Monoclinic Pb3SeSI2 from first principles

Pb3SeSI2 was built from Pb3S2I2 (C2/m) by making a 2 + 2 superlattice of S and Se (100) planes (on the ordered crystal's own axes).

How was it computed?
The geometry is from r2SCAN (VASP, 450 eV cutoff) under symmetry constraints. Single-point runs followed with the hybrid HSE06 (VASP). Values from PBEsol (VASP) follow a separate relaxation.

Computing times, on virtual CPUs of a shared Intel Xeon server
Method | k-points | One run
r2SCAN (VASP) | 6×3×2 | 4.2 min on 6 CPUs
PBEsol (VASP) | 6×3×2 | 5.7 min on 2 CPUs
HSE06 (VASP) | 4×2×1 | 4.5 min on 16 CPUs
One run is the wall time to compute the 14-atom cell from scratch, at fixed geometry with those k-points, plus any analysis of its bands, orbitals and charges, which differs between methods.

Spin-orbit coupling is left out of the properties listed below, though the crystal holds I and Pb. The formation energy's elemental references include the I2 molecule and the S8 molecule.

Where are the atoms?
The crystal is monoclinic (P2/m). Its primitive cell in fractional coordinates:
a, b, c = 4.35, 8.385, 14.267 Å; α, β, γ = 99.54°, 90°, 90°
Se 0 0.0882 0.3659
Se 0 0.9118 0.6341
S 0.5 0.0681 0.867
S 0.5 0.9319 0.133
I 0 0.3678 0.1121
I 0.5 0.3591 0.6261
I 0.5 0.6409 0.3739
I 0 0.6322 0.8879
Pb 0 0 0
Pb 0.5 0 0.5
Pb 0 0.7907 0.2326
Pb 0.5 0.7756 0.7453
Pb 0.5 0.2244 0.2547
Pb 0 0.2093 0.7674

What does the calculation predict?
Band gap (eV): r2SCAN gives 1.65, HSE06 gives 1.89, PBEsol gives 1.13
Formation energy (eV/atom): r2SCAN gives −0.769, PBEsol gives −0.641
Volume per atom (Å³): r2SCAN gives 36.66, PBEsol gives 34.70
Harmonic-mean electron mass (m_e): r2SCAN gives 0.409, PBEsol gives 0.298
Harmonic-mean hole mass (m_e): r2SCAN gives 0.46, PBEsol gives 0.40

In r2SCAN the gap is direct in this ordered cell; the valence edge is mainly Se p and Pb s; the conduction edge is mainly Pb p.

What is known of its stability?
At 0 K, the machine-learned potential PET-MAD-S 1.6 finds no imaginary vibration in a supercell of 28 atoms.